Crystal record: PtNi4Al5 (P4/mmm)

The starting structure is that of NiAl (Pm-3m), with 1/5 of the Ni replaced by Pt in one ordered arrangement.

How was it computed?
VASP relaxed the cell in PBEsol, with PBE PAW potentials (Al, Ni, Pt), a 450 eV cutoff, Gaussian smearing of 0.1 eV. A copy was also relaxed with the machine-learned potential PET-OMat-S.

Computing times, on virtual CPUs of a shared server
Method | k-points | Work | Runs | Total CPU time
PBEsol (VASP) | 2×7×1 or 10×10×2 | 4 cells of 10 to 40 atoms, relaxed, some with phonons and elastic constants | 59 | 7.6 h
r2SCAN (VASP) | 2×7×1 or 10×10×2 | 4 cells of 10 to 40 atoms, fixed geometry | 4 | 7.7 h
PET-OMat-S | n/a | 4 cells of 10 to 40 atoms, relaxed, some with phonons and elastic constants | 55 | 0.3 min
This crystal was computed as one of a series. A total includes any relaxation, mostly from another method's geometry, and further runs for band edges, spin states, other properties or references, whose cells and meshes can differ.

The properties listed below are for a state with no moment on Ni. The density of states is a broadened average over interpolated bands, and can be 20% or more from the value at the Fermi level itself.

Where are the atoms?
The crystal is tetragonal (P4/mmm). Its primitive cell in POSCAR format:
PtNi4Al5
1.0
2.8879 0 0
0 2.8879 0
0 0 14.6845
Al Ni Pt
5 4 1
Direct
0.5 0.5 0.8069
0.5 0.5 0.6144
0.5 0.5 0.3856
0.5 0.5 0.1931
0.5 0.5 0
0 0 0.9041
0 0 0.7105
0 0 0.2895
0 0 0.0959
0 0 0.5

What is known of its stability?
At 0 K, PBEsol finds no imaginary vibration at the zone centre.

What does the calculation predict?
Property | PBEsol | PET-OMat-S
Formation energy (eV/atom) | −0.731 | −0.709
Volume per atom (Å³) | 12.25 | 12.56
Bulk modulus (GPa) | 179 | 163
Density of states at E_F (states/eV per atom) | 0.41 | n/a
Shear modulus (GPa) | 69 | 62
Debye temperature from elasticity (K) | 434 | 413
Highest phonon at Γ (cm⁻¹) | 370 | 352

It has no band gap in PBEsol. The force field EAM has no result, as it relaxes the parent to another structure.